Relaxed structures: Mg2Cd3Te5

Films of Mg2Cd3Te5 with (11-20) faces were cut to different thicknesses. Each has the bulk's composition, and bare surfaces. Indices refer to the conventional cell of the ordered crystal (R3m). On the cubic axes of the simpler crystal in which Mg and Cd aren't told apart, (11-20) is of the type {110}. The in-plane lattice was held at the bulk's, and all atoms relaxed.

Mg2Cd3Te5 (R3m), relaxed in r2SCAN (VASP):
{"group": "R3m", "cell": {"a": 4.614, "c": 56.356}, "sites": [["Cd", "3a", 0, 0, 0.0003], ["Cd", "3a", 0, 0, 0.5995], ["Cd", "3a", 0, 0, 0.7998], ["Mg", "3a", 0, 0, 0.2001], ["Mg", "3a", 0, 0, 0.4005], ["Te", "3a", 0, 0, 0.1505], ["Te", "3a", 0, 0, 0.3509], ["Te", "3a", 0, 0, 0.549], ["Te", "3a", 0, 0, 0.7494], ["Te", "3a", 0, 0, 0.95]]}

The (11-20) surface of Mg2Cd3Te5 (R3m), 4.6 Å film, relaxed in r2SCAN (VASP):
20
Lattice="18.9753 0.002 0 -1.1226 7.9118 0 0 0 15.2906" pbc="T T F"
Te 17.65 1.399 6.234
Te 9.841 2.972 6.232
Te 2.051 4.541 6.215
Te 13.247 6.105 6.295
Te 5.439 7.674 6.296
Mg 15.258 0.577 7.319
Mg 7.452 2.145 7.321
Cd -0.414 3.818 7.296
Cd 10.764 5.374 7.325
Cd 2.951 6.941 7.322
Cd 11.325 1.418 7.966
Cd 3.512 2.985 7.969
Mg 14.697 4.533 7.971
Mg 6.891 6.101 7.97
Cd -0.975 7.774 7.994
Te 13.808 2.15 8.996
Te 6.001 3.718 8.994
Te 2.612 0.585 9.076
Te 17.089 5.355 9.057
Te 9.28 6.928 9.058

The (11-20) surface of Mg2Cd3Te5 (R3m), 6.9 Å film, relaxed in r2SCAN (VASP):
30
Lattice="18.9753 0.002 0 -1.1226 7.9118 0 0 0 17.5812" pbc="T T F"
Te 17.799 1.186 6.278
Te 10.015 2.764 6.283
Te 2.248 4.351 6.279
Te 13.424 5.956 6.356
Te 5.601 7.543 6.358
Mg 15.203 0.631 6.937
Mg 7.417 2.207 6.937
Cd -0.374 3.751 6.955
Cd 10.799 5.333 6.971
Cd 2.97 6.937 6.983
Cd 18.711 0.222 8.791
Te 2.603 0.562 8.791
Cd 10.94 1.801 8.791
Te 13.821 2.135 8.791
Cd 3.166 3.386 8.791
Te 6.043 3.718 8.791
Mg 14.344 4.919 8.791
Te 17.139 5.287 8.791
Mg 6.528 6.509 8.791
Te 9.32 6.875 8.791
Mg 15.203 0.631 10.644
Mg 7.417 2.207 10.644
Cd -0.374 3.751 10.627
Cd 10.799 5.333 10.61
Cd 2.97 6.937 10.598
Te 13.424 5.956 11.225
Te 5.601 7.543 11.224
Te 17.799 1.186 11.303
Te 10.015 2.764 11.299
Te 2.248 4.351 11.302

The (11-20) surface of Mg2Cd3Te5 (R3m), 9.2 Å film, relaxed in r2SCAN (VASP):
40
Lattice="18.9753 0.002 0 -1.1226 7.9118 0 0 0 19.8718" pbc="T T F"
Te 17.805 1.204 6.207
Te 10.01 2.782 6.218
Te 2.215 4.371 6.206
Te 13.404 5.958 6.304
Te 5.601 7.543 6.305
Mg 15.289 0.556 7.085
Mg 7.491 2.138 7.092
Cd -0.344 3.711 7.077
Cd 10.829 5.29 7.09
Cd 3.021 6.881 7.09
Cd 18.841 0.121 8.576
Cd 11.056 1.705 8.588
Cd 3.243 3.295 8.586
Mg 14.387 4.848 8.632
Mg 6.579 6.435 8.636
Te 2.678 0.51 8.888
Te 13.883 2.088 8.885
Te 6.075 3.675 8.882
Te 17.161 5.243 8.886
Te 9.353 6.83 8.889
Te 17.722 1.287 10.986
Te 9.914 2.874 10.983
Te 2.117 4.466 10.984
Te 13.321 6.044 10.987
Te 5.514 7.631 10.99
Mg 14.948 0.893 11.239
Mg 7.141 2.479 11.235
Cd 18.28 4.077 11.296
Cd 10.494 5.66 11.284
Cd 2.682 7.251 11.286
Cd 11.39 1.334 12.781
Cd 3.583 2.925 12.782
Mg 14.728 4.512 12.787
Mg 6.93 6.094 12.78
Cd -0.905 7.667 12.795
Te 13.965 2.002 13.568
Te 6.162 3.587 13.567
Te 2.776 0.415 13.666
Te 17.243 5.16 13.664
Te 9.449 6.738 13.654
